Relaxed structures: TiS2

In TiS2, one S atom in 18 was replaced by C, Ge or Sn. All runs used one cell of 27 atoms, in which the atoms and the lattice relaxed.

TiS2 (P-3m1), relaxed in BEEF-vdW (VASP):
{"group": "P-3m1", "cell": {"a": 3.433, "c": 6.196}, "sites": [["S", "2d", "1/3", "2/3", 0.2281], ["Ti", "1a", 0, 0, 0]]}

C substituting for S in TiS2 (P-3m1), 1 in 18, relaxed in r2SCAN+rVV10 (our DFT code):
{"group": "R3m", "cell": {"a": 10.195, "c": 16.884}, "sites": [["C", "3a", 0, 0, 0.0594], ["S", "3a", 0, 0, 0.3601], ["S", "3a", 0, 0, 0.6929], ["S", "9b", 0.1061, 0.553, 0.8624], ["S", "9b", 0.1107, 0.5554, 0.526], ["S", "9b", 0.1108, 0.5554, 0.1929], ["S", "18c", 0.0004, 0.3319, 0.0268], ["Ti", "9b", 0.2032, 0.1016, 0.1075], ["Ti", "9b", 0.221, 0.1105, 0.7779], ["Ti", "9b", 0.2212, 0.4423, 0.1087]]}

C substituting for S in TiS2 (P-3m1), 1 in 18, relaxed in rVV10 (our DFT code):
{"group": "R3m", "cell": {"a": 10.296, "c": 16.895}, "sites": [["C", "3a", 0, 0, 0.725], ["S", "3a", 0, 0, 0.026], ["S", "3a", 0, 0, 0.359], ["S", "9b", 0.1062, 0.5531, 0.5298], ["S", "9b", 0.1107, 0.5553, 0.1937], ["S", "9b", 0.1109, 0.5555, 0.8604], ["S", "18c", 0.0002, 0.3319, 0.6927], ["Ti", "9b", 0.2022, 0.1011, 0.7735], ["Ti", "9b", 0.2206, 0.1103, 0.4452], ["Ti", "9b", 0.2209, 0.4419, 0.7752]]}

C substituting for S in TiS2 (P-3m1), 1 in 18, relaxed in BEEF-vdW (VASP):
{"group": "R3m", "cell": {"a": 10.259, "c": 17.897}, "sites": [["C", "3a", 0, 0, 0.7291], ["S", "3a", 0, 0, 0.0307], ["S", "3a", 0, 0, 0.3638], ["S", "9b", 0.1058, 0.5529, 0.525], ["S", "9b", 0.111, 0.2219, 0.5221], ["S", "9b", 0.1111, 0.2222, 0.1885], ["S", "18c", 0, 0.3314, 0.6977], ["Ti", "9b", 0.2033, 0.1017, 0.7748], ["Ti", "9b", 0.2209, 0.1104, 0.4448], ["Ti", "9b", 0.221, 0.442, 0.7749]]}

Ge substituting for S in TiS2 (P-3m1), 1 in 18, relaxed in r2SCAN+rVV10 (our DFT code):
{"group": "R3m", "cell": {"a": 10.177, "c": 17.033}, "sites": [["Ge", "3a", 0, 0, 0.9787], ["S", "3a", 0, 0, 0.3623], ["S", "3a", 0, 0, 0.6931], ["S", "9b", 0.1044, 0.2088, 0.8653], ["S", "9b", 0.1093, 0.5546, 0.1942], ["S", "9b", 0.1104, 0.2208, 0.1954], ["S", "18c", 0.0078, 0.3404, 0.6961], ["Ti", "9b", 0.2142, 0.4284, 0.7885], ["Ti", "9b", 0.2206, 0.1103, 0.4459], ["Ti", "9b", 0.2211, 0.4423, 0.4405]]}

Ge substituting for S in TiS2 (P-3m1), 1 in 18, relaxed in rVV10 (our DFT code):
{"group": "R3m", "cell": {"a": 10.278, "c": 17.193}, "sites": [["Ge", "3a", 0, 0, 0.9891], ["S", "3a", 0, 0, 0.3616], ["S", "3a", 0, 0, 0.6923], ["S", "9b", 0.1054, 0.2108, 0.8641], ["S", "9b", 0.1093, 0.5547, 0.1943], ["S", "9b", 0.1106, 0.2211, 0.1956], ["S", "18c", 0.0075, 0.3407, 0.6955], ["Ti", "9b", 0.2147, 0.4294, 0.7886], ["Ti", "9b", 0.2197, 0.1099, 0.4458], ["Ti", "9b", 0.2211, 0.4421, 0.4397]]}

Ge substituting for S in TiS2 (P-3m1), 1 in 18, relaxed in BEEF-vdW (VASP):
{"group": "R3m", "cell": {"a": 10.232, "c": 18.365}, "sites": [["Ge", "3a", 0, 0, 0.0001], ["S", "3a", 0, 0, 0.3668], ["S", "3a", 0, 0, 0.6977], ["S", "9b", 0.1059, 0.2117, 0.8571], ["S", "9b", 0.109, 0.5545, 0.1881], ["S", "9b", 0.1107, 0.5554, 0.8575], ["S", "18c", 0.0002, 0.3237, 0.0341], ["Ti", "9b", 0.2152, 0.4305, 0.7891], ["Ti", "9b", 0.2198, 0.1099, 0.4451], ["Ti", "9b", 0.2212, 0.4425, 0.44]]}

Sn substituting for S in TiS2 (P-3m1), 1 in 18, relaxed in r2SCAN+rVV10 (our DFT code):
{"group": "R3m", "cell": {"a": 10.183, "c": 17.328}, "sites": [["S", "3a", 0, 0, 0.03], ["S", "3a", 0, 0, 0.3605], ["S", "9b", 0.1044, 0.2088, 0.53], ["S", "9b", 0.1089, 0.5545, 0.8593], ["S", "9b", 0.1107, 0.2213, 0.8611], ["S", "18c", 0.0085, 0.3414, 0.3637], ["Sn", "3a", 0, 0, 0.6498], ["Ti", "9b", 0.2133, 0.4266, 0.4565], ["Ti", "9b", 0.2204, 0.1102, 0.1125], ["Ti", "9b", 0.2211, 0.4422, 0.1064]]}

Sn substituting for S in TiS2 (P-3m1), 1 in 18, relaxed in rVV10 (our DFT code):
{"group": "R3m", "cell": {"a": 10.291, "c": 17.492}, "sites": [["S", "3a", 0, 0, 0.363], ["S", "3a", 0, 0, 0.6932], ["S", "9b", 0.1047, 0.2093, 0.8627], ["S", "9b", 0.1089, 0.5545, 0.1928], ["S", "9b", 0.1106, 0.2211, 0.1947], ["S", "18c", 0.0085, 0.3416, 0.6968], ["Sn", "3a", 0, 0, 0.9864], ["Ti", "9b", 0.2132, 0.4264, 0.7905], ["Ti", "9b", 0.2194, 0.1097, 0.446], ["Ti", "9b", 0.2208, 0.4417, 0.4388]]}

Sn substituting for S in TiS2 (P-3m1), 1 in 18, relaxed in BEEF-vdW (VASP):
{"group": "R3m", "cell": {"a": 10.259, "c": 18.413}, "sites": [["S", "3a", 0, 0, 0.3677], ["S", "3a", 0, 0, 0.6989], ["S", "9b", 0.1044, 0.2088, 0.859], ["S", "9b", 0.109, 0.5545, 0.1882], ["S", "9b", 0.1105, 0.2211, 0.1898], ["S", "18c", 0.0096, 0.3423, 0.7015], ["Sn", "3a", 0, 0, 0.985], ["Ti", "9b", 0.2123, 0.4245, 0.7904], ["Ti", "9b", 0.2199, 0.1099, 0.4458], ["Ti", "9b", 0.2211, 0.4422, 0.4401]]}
